Relaxed structures: CrAu5

A uniaxial stress strained CrAu5 along [010]. Positive strain is tensile. The atoms and the rest of the lattice relaxed, so that the only stress is the imposed one.

CrAu5 (Cmmm), spin-polarized, relaxed in PBEsol (GPAW):
{"group": "Cmmm", "cell": {"a": 4.088, "b": 12.261, "c": 4.037}, "sites": [["Au", "2c", 0, 0.5, 0.5], ["Au", "4i", 0, 0.3368, 0], ["Au", "4j", 0, 0.1637, 0.5], ["Cr", "2a", 0, 0, 0]]}

CrAu5 (Cmmm), -1.2% uniaxial strain along [010], spin-polarized, relaxed in PBEsol (GPAW):
{"group": "Cmmm", "cell": {"a": 4.106, "b": 12.116, "c": 4.066}, "sites": [["Au", "2c", 0, 0.5, 0.5], ["Au", "4i", 0, 0.3368, 0], ["Au", "4j", 0, 0.1638, 0.5], ["Cr", "2a", 0, 0, 0]]}

CrAu5 (Cmmm), -2.4% uniaxial strain along [010], spin-polarized, relaxed in PBEsol (GPAW):
{"group": "Cmmm", "cell": {"a": 4.123, "b": 11.969, "c": 4.095}, "sites": [["Au", "2c", 0, 0.5, 0.5], ["Au", "4i", 0, 0.3368, 0], ["Au", "4j", 0, 0.1638, 0.5], ["Cr", "2a", 0, 0, 0]]}

CrAu5 (Cmmm), -3.6% uniaxial strain along [010], spin-polarized, relaxed in PBEsol (GPAW):
{"group": "Cmmm", "cell": {"a": 4.142, "b": 11.822, "c": 4.123}, "sites": [["Au", "2c", 0, 0.5, 0.5], ["Au", "4i", 0, 0.3367, 0], ["Au", "4j", 0, 0.1639, 0.5], ["Cr", "2a", 0, 0, 0]]}

CrAu5 (Cmmm), -3.6% uniaxial strain along [010], other dimensions held, spin-polarized, relaxed in PBEsol (GPAW):
{"group": "Cmmm", "cell": {"a": 4.088, "b": 11.822, "c": 4.038}, "sites": [["Au", "2c", 0, 0.5, 0.5], ["Au", "4i", 0, 0.3367, 0], ["Au", "4j", 0, 0.1638, 0.5], ["Cr", "2a", 0, 0, 0]]}
